Crystal record: IrRhCo2 (R-3m)

The starting structure is that of Co (Fm-3m), with 1/4 of the Co replaced by Ir and 1/4 of the Co replaced by Rh in one ordered arrangement.

How was it computed?
Structure relaxed by PBE in the program VASP. Relaxed separately: the machine-learned potential MACE-MPA-0.

Computing times, on virtual CPUs of a shared server
Method | k-points | One run
PBE (VASP) | 16×16×16 | 3.5 min on 6 CPUs
MACE-MPA-0 | n/a | under 1 s on 1 CPU
One run is the wall time to compute the 4-atom cell from scratch, at fixed geometry with those k-points, plus any analysis of its bands, orbitals and charges, which differs between methods.

The plasma energy is the unscreened one, from the bands' slopes on the Fermi surface, which was sampled on a fine grid of its own, and not on the k-mesh. It is not the plasmon's energy, which is shifted by transitions between bands. Among metals that have been measured, Drude fits to optical data mostly come within 10% of such values for simple and noble metals. They are up to about 40% lower for transition metals and their compounds, and lower still for strongly correlated ones. The mean over directions is a root mean square. Spin-orbit coupling can matter with Ir: in tests on metals with 5d elements, it lowered the plasma energy by 5% typically and 17% at most. Bulk IrRhCo2 was computed with parallel spins. At its relaxed geometry under PBE, one antiparallel start ends about 95 meV per magnetic atom higher, and no other order was tried.

Where are the atoms?
The crystal is trigonal (R-3m). Its primitive cell in POSCAR format:
IrRhCo2
1.0
2.6549 0 0
-1.3275 -2.2992 0
0 1.5328 -8.4282
Co Rh Ir
2 1 1
Direct
0.7498 0.4997 0.2495
0.2502 0.5003 0.7505
0 0 0
0.5 0 0.5

What does the calculation predict?
Formation energy (eV/atom): PBE gives 0.061, MACE-MPA-0 gives 0.071
Spin moment per atom (μB): PBE gives 0.98
Volume per atom (Å³): PBE gives 12.86, MACE-MPA-0 gives 12.98
Drude plasma energy (mean over directions), in eV: PBE gives 7.09

It has no band gap in PBE, and the states at the Fermi level are mainly Co d and Ir d.

What is known of its stability?
At 0 K, MACE-MPA-0 finds no imaginary vibration in a supercell of 64 atoms. In PBE it is unstable against its elements.